Computed properties of Cu4Rh2NiAl7 (C2/m)

This crystal was built from Ru4Co2NiAl7 (C2/m; itself made from RuAl by substitution) by replacing Co by Rh, then replacing Ru by Cu.

The geometry is from r2SCAN (500 eV cutoff) under symmetry constraints. Values from the hybrid HSE06 and PBEsol follow a separate relaxation.

Computing times, on virtual CPUs of a shared AMD EPYC server
Method | k-points | One run
r2SCAN | 7×7×7 | 2.6 min on 1 CPU
PBEsol | 7×7×7 | 99 s on 1 CPU
r2SCAN+rVV10 | 7×7×7 | 76 s on 1 CPU
HISS | 7×7×7 | 63 s on 12 CPUs
HSE06 | 7×7×7 | 65 s on 12 CPUs
One run is the wall time to compute the 14-atom cell from scratch, at fixed geometry with those k-points, plus any analysis of its bands, orbitals and charges, which differs between methods.

The properties listed below are for a state with no moment on Ni. HSE06 tends to make a metal's bands too wide and its moments too large, so a GGA is often nearer to measurement. The density of states is a broadened average over interpolated bands, and can be 20% or more from the value at the Fermi level itself.

The crystal is monoclinic (C2/m). Its primitive cell in extended XYZ format, in Å:
14
Lattice="0 -4.1106 0 -6.4186 2.0553 -0.0954 -0.8177 2.0553 -6.8334" pbc="T T T"
Al -4.346 0 -1.518
Al -5.844 0 -6.459
Al -6.493 2.055 -4.511
Al -0.743 -2.055 -2.418
Al -1.392 0 -0.47
Al -2.891 0 -5.411
Al -3.618 2.055 -3.464
Rh -2.205 0 -2.946
Rh -5.032 0 -3.983
Ni 0 -2.055 0
Cu -5.794 2.055 -2.062
Cu -1.442 -2.055 -4.867
Cu -2.825 -2.055 -0.987
Cu -4.412 2.055 -5.941

Formation energy (eV/atom): r2SCAN gives −0.572, HSE06 gives −0.628, PBEsol gives −0.542
Volume per atom (Å³): r2SCAN gives 12.86, HSE06 gives 12.98, PBEsol gives 12.81
Bulk modulus (GPa): PBEsol gives 160
Density of states within 0.4 eV of E_F (states/eV per atom): r2SCAN gives 0.26, HSE06 gives 0.21, PBEsol gives 0.27
Shear modulus (GPa): PBEsol gives 66

It has no band gap in r2SCAN, and the states at the Fermi level are mainly Al p and Rh d. It has none in HISS or HSE06 either.

At 0 K, PBEsol finds no imaginary vibration at the zone centre.